Tetragonal CaCu2P4 from first principles

This crystal was built from CaNi2P4 (I4/mmm) by replacing Ni by Cu.

r2SCAN: meta-GGA DFT (our DFT code), gave the structure
HSE06: hybrid DFT (our DFT code), relaxed for itself
PBEsol: plane-wave DFT (our DFT code), relaxed for itself
SevenNet-0: machine-learned potential, relaxed for itself

Computing times, on virtual CPUs of a shared AMD EPYC server
Method | k-points | One run
r2SCAN (our DFT code) | 9×9×9 | 44 s on 1 CPU
r2SCAN (VASP) | 9×9×9 | not given
PBEsol (our DFT code) | 9×9×9 | 35 s on 1 CPU
r2SCAN (our DFT code, second run) | 9×9×9 | 35 s on 1 CPU
HSE06 (our DFT code) | 9×9×9 | 40 s on 12 CPUs
SevenNet-0 | n/a | under 1 s on 1 CPU
One run is the wall time to compute the 7-atom cell from scratch, at fixed geometry with those k-points, plus any analysis of its bands, orbitals and charges, which differs between methods.

The formation energy's elemental references include orthorhombic P. HSE06 tends to make a metal's bands too wide and its moments too large, so a GGA is often nearer to measurement. The density of states is a broadened average over interpolated bands, and can be 20% or more from the value at the Fermi level itself.

The crystal is tetragonal (I4/mmm). Its primitive cell in fractional coordinates:
a, b, c = 5.526, 5.526, 5.526 Å; α, β, γ = 103.61°, 103.61°, 121.97°
P 0.5 0.2703 0.7703
P 0.5 0.7297 0.2297
P 0.2703 0.5 0.7703
P 0.7297 0.5 0.2297
Ca 0 0 0
Cu 0.75 0.25 0.5
Cu 0.25 0.75 0.5

Property | r2SCAN | HSE06 | PBEsol | SevenNet-0
Formation energy (eV/atom) | −0.383 | −0.340 | −0.352 | −0.393
Volume per atom (Å³) | 17.88 | 18.16 | 17.58 | 18.15
Bulk modulus (GPa) | n/a | n/a | 92 | 68
Density of states at E_F (states/eV per atom) | 0.31 | 0.21 | 0.34 | n/a
Shear modulus (GPa) | n/a | n/a | 23 | 12
Debye temperature from elasticity (K) | n/a | n/a | 315 | 227
Highest phonon at Γ (cm⁻¹) | n/a | n/a | 506 | 417

It has no band gap in r2SCAN. It has none in HSE06 either.

At 0 K, PBEsol finds an imaginary vibration in a supercell of 56 atoms, which may only come from too few k-points.